Computed properties of La2SbTe (Cmme)

La2SbTe was modelled from La2BiTe (I41/amd) by rearranging the Te and Bi atoms into a pattern of space group Cmme, then replacing Bi by Sb.

The DFT code relaxed the cell in r2SCAN, with the DFT code's soft PAW datasets, plane waves to 500 eV, Gaussian smearing of 0.1 eV. A copy was also relaxed with the hybrid HSE06 and PBEsol.

Computing times, on virtual CPUs of a shared AMD EPYC server
Method | k-points | One run
r2SCAN | 4×4×4 | 1.7 min on 2 CPUs
PBEsol | 4×4×4 | 1.8 min on 1 CPU
r2SCAN+SOC | 4×4×4 | 1.7 min on 6 CPUs
HSE06 | 4×4×4 | 2.2 min on 8 CPUs
One run is the wall time to compute the 16-atom cell from scratch, at fixed geometry with those k-points, plus any analysis of its bands, orbitals and charges, which differs between methods.

HSE06 tends to make a metal's bands too wide and its moments too large, so a GGA is often nearer to measurement. The density of states is a broadened average over interpolated bands, and can be 20% or more from the value at the Fermi level itself.

Formation energy (eV/atom): r2SCAN gives −1.729, HSE06 gives −1.714, PBEsol gives −1.466
Volume per atom (Å³): r2SCAN gives 34.79, HSE06 gives 34.26, PBEsol gives 33.15
Bulk modulus (GPa): r2SCAN gives 56, PBEsol gives 60
Density of states within 0.4 eV of E_F (states/eV per atom): r2SCAN gives 0.49, HSE06 gives 0.38, PBEsol gives 0.50
Shear modulus (GPa): r2SCAN gives 30, PBEsol gives 30
Debye temperature from elasticity (K): r2SCAN gives 223, PBEsol gives 220

It has no band gap in r2SCAN. It has none in HSE06 either.

At 0 K, PBEsol finds no imaginary vibration at the zone centre.

The crystal is orthorhombic (Cmme). Its primitive cell in POSCAR format:
La2SbTe
1.0
-2.6686 7.5397 0
-7.998 0.0049 0
0 0 9.2328
Te Sb La
4 4 8
Direct
0 0 0.9986
0.5 0.5 0.5014
0 0.5 0.75
0.5 0 0.75
0.5 0 0.25
0 0.5 0.25
0.5 0.5 0.9981
0 0 0.5019
0.2541 0.2541 0.007
0.7541 0.7541 0.493
0.75 0.25 0.75
0.25 0.75 0.25
0.25 0.75 0.75
0.75 0.25 0.25
0.7459 0.7459 0.007
0.2459 0.2459 0.493